Relaxed structures: LaTlS2

The La and Tl atoms of LaTlS2 were arranged in different patterns on the sites that they share. All patterns used one cell of 16 atoms with 8 of these sites, and the atoms and the lattice relaxed.

LaTlS2 (P2/m), P2/m order with 67% unlike pairs, relaxed in r2SCAN:
{"group": "P2/m", "cell": {"a": 4.274, "b": 4.274, "c": 5.934, "beta": 90.01}, "sites": [["La", "1h", 0.5, 0.5, 0.5], ["S", "1c", 0, 0, 0.5], ["S", "1e", 0.5, 0.5, 0], ["Tl", "1a", 0, 0, 0]]}

LaTlS2 (P2/m), P2/m order with 67% unlike pairs, relaxed in PBEsol:
{"group": "P2/m", "cell": {"a": 4.194, "b": 4.194, "c": 5.868, "beta": 90.01}, "sites": [["La", "1h", 0.5, 0.5, 0.5], ["S", "1c", 0, 0, 0.5], ["S", "1e", 0.5, 0.5, 0], ["Tl", "1a", 0, 0, 0]]}

LaTlS2 (Imma), relaxed in PBEsol:
{"group": "Imma", "cell": {"a": 8.366, "b": 12.08, "c": 8.56}, "sites": [["La", "4b", 0, 0, 0.5], ["La", "4d", 0.25, 0.25, 0.75], ["S", "4e", 0, 0.25, 0.5176], ["S", "4e", 0, 0.25, 0.9674], ["S", "8g", 0.25, 0.0124, 0.75], ["Tl", "4a", 0, 0, 0], ["Tl", "4c", 0.25, 0.25, 0.25]]}

LaTlS2 (R-3m), P2/m order with 50% unlike pairs, relaxed in r2SCAN:
{"group": "R-3m", "cell": {"a": 4.279, "c": 22.26}, "sites": [["La", "3a", 0, 0, 0], ["S", "6c", 0, 0, 0.2645], ["Tl", "3b", 0, 0, 0.5]]}

LaTlS2 (R-3m), P2/m order with 50% unlike pairs, relaxed in PBEsol:
{"group": "R-3m", "cell": {"a": 4.223, "c": 21.782}, "sites": [["La", "3a", 0, 0, 0], ["S", "6c", 0, 0, 0.2639], ["Tl", "3b", 0, 0, 0.5]]}
